Computed properties of TlCu3SeS (C2/m)

TlCu3SeS was derived from TlCu3Se2 (C2/m) by replacing 50% of the Se by S in an ordered pattern.

How was it computed?
We optimised the atoms and lattice with plane-wave r2SCAN in our DFT code, keeping the symmetry. For comparison we relaxed it with the hybrid HSE06 (our DFT code) and PBEsol (our DFT code).

Computing times, on virtual CPUs of a shared Intel Xeon server
Method | k-points | One run
r2SCAN (our DFT code) | 6×6×3 | 2.1 min on 1 CPU
PBEsol (our DFT code) | 6×6×3 | 76 s on 1 CPU
r2SCAN+SOC (our DFT code) | 6×6×3 | 2.2 min on 8 CPUs
HISS (our DFT code) | 4×4×2 | 1.8 min on 2 CPUs
HSE06 (our DFT code) | 4×4×2 | 2.1 min on 2 CPUs
One run is the wall time to compute the 12-atom cell from scratch, at fixed geometry with those k-points, plus any analysis of its bands, orbitals and charges, which differs between methods. Semilocal runs correct the energies, forces and stresses of HISS (our DFT code) and HSE06 (our DFT code) for a coarse k-mesh, and a single run's time leaves them out.

Spin-orbit coupling is left out of the properties listed below, though the crystal holds Tl. The formation energy's elemental references include the S8 molecule. The HSE06 k-mesh is coarse, which can put its gap about 0.05 eV off.

Where are the atoms?
The crystal is monoclinic (C2/m). Its primitive cell in POSCAR format:
TlCu3SeS
1.0
0 -3.8694 0
-7.2035 1.9347 0.0699
3.004 0 -8.1799
Cu S Se Tl
6 2 2 2
Direct
0.9406 0.8812 0.5905
0.0594 0.1188 0.4095
0.6885 0.377 0.4298
0.3115 0.623 0.5702
0.5885 0.1771 0.6248
0.4115 0.8229 0.3752
0.8147 0.6294 0.3395
0.1853 0.3706 0.6605
0.5203 0.0407 0.2206
0.4797 0.9593 0.7794
0.8521 0.7041 0.9353
0.1479 0.2959 0.0647

What does the calculation predict?
Band gap (eV): r2SCAN gives 0.41, HSE06 gives 1.04, PBEsol gives 0.14
Formation energy (eV/atom): r2SCAN gives −0.267, HSE06 gives −0.321, PBEsol gives −0.197
Volume per atom (Å³): r2SCAN gives 18.93, HSE06 gives 19.64, PBEsol gives 18.08
Bulk modulus (GPa): PBEsol gives 46
Harmonic-mean electron mass (m_e): HSE06 gives 0.354

In r2SCAN the gap is indirect; the valence edge is mainly Se p and Cu d. VdW-DF2 in the program VASP has no result, as its relaxation didn't settle in 14 steps.

What is known of its stability?
At 0 K, r2SCAN finds it unstable, with imaginary vibration at the zone centre (down to 38i cm⁻¹).